Hexagonal Sc2Mn3Fe from first principles

The starting structure is a calculated one from the Alexandria database (agm002354713).

Method
The geometry is from PBEsol (our DFT code, 420 eV cutoff) under symmetry constraints. Values from the hybrid HSE06 (our DFT code) and the machine-learned potential SevenNet-l3i5 follow a separate relaxation.

Computing times, on virtual CPUs of a shared AMD EPYC server
Method | k-points | One run
PBEsol (our DFT code) | 7×7×4 | 62 s on 1 CPU
r2SCAN (our DFT code) | 7×7×4 | 72 s on 1 CPU
HSE06 (our DFT code) | 7×7×4 | 73 s on 16 CPUs
SevenNet-l3i5 | n/a | under 1 s on 1 CPU
One run is the wall time to compute the 12-atom cell from scratch, at fixed geometry with those k-points, plus any analysis of its bands, orbitals and charges, which differs between methods.

The formation energy's elemental references include antiferromagnetic fcc Mn. HSE06 tends to make a metal's bands too wide and its moments too large, so a GGA is often nearer to measurement. The density of states is a broadened average over interpolated bands, and can be 20% or more from the value at the Fermi level itself. The spins were started parallel, and another order may lie lower.

Structure
The crystal is hexagonal (P63/mmc). Its primitive cell in POSCAR format:
Sc2Mn3Fe
1.0
4.7538 0 0
-2.3769 4.117 0
0 0 8.1352
Sc Mn Fe
4 6 2
Direct
0.3333 0.6667 0.0632
0.6667 0.3333 0.9368
0.6667 0.3333 0.5632
0.3333 0.6667 0.4368
0.8297 0.6595 0.25
0.1703 0.3405 0.75
0.1703 0.8297 0.75
0.8297 0.1703 0.25
0.3405 0.1703 0.25
0.6595 0.8297 0.75
0 0 0
0 0 0.5

Properties
Property | PBEsol | HSE06 | SevenNet-l3i5
Formation energy (eV/atom) | −0.207 | n/a | −0.188
Spin moment per atom (μB) | 0.23 | 2.18 | n/a
Volume per atom (Å³) | 13.27 | n/a | 14.07
Bulk modulus (GPa) | 179 | n/a | 144
Density of states within 0.4 eV of E_F (states/eV per atom) | 1.12 | 0.71 | n/a

It has no band gap in PBEsol, and the states at the Fermi level are mainly Mn d and Fe d. It has none in HSE06 either. Local-orbital PBEsol in the program CP2K has no result, as it didn't converge within the allowed steps.

Stability
At 0 K, PBEsol finds no imaginary vibration at the zone centre, though SevenNet-l3i5 finds it unstable, with imaginary vibration at the zone centre (down to 51i cm⁻¹).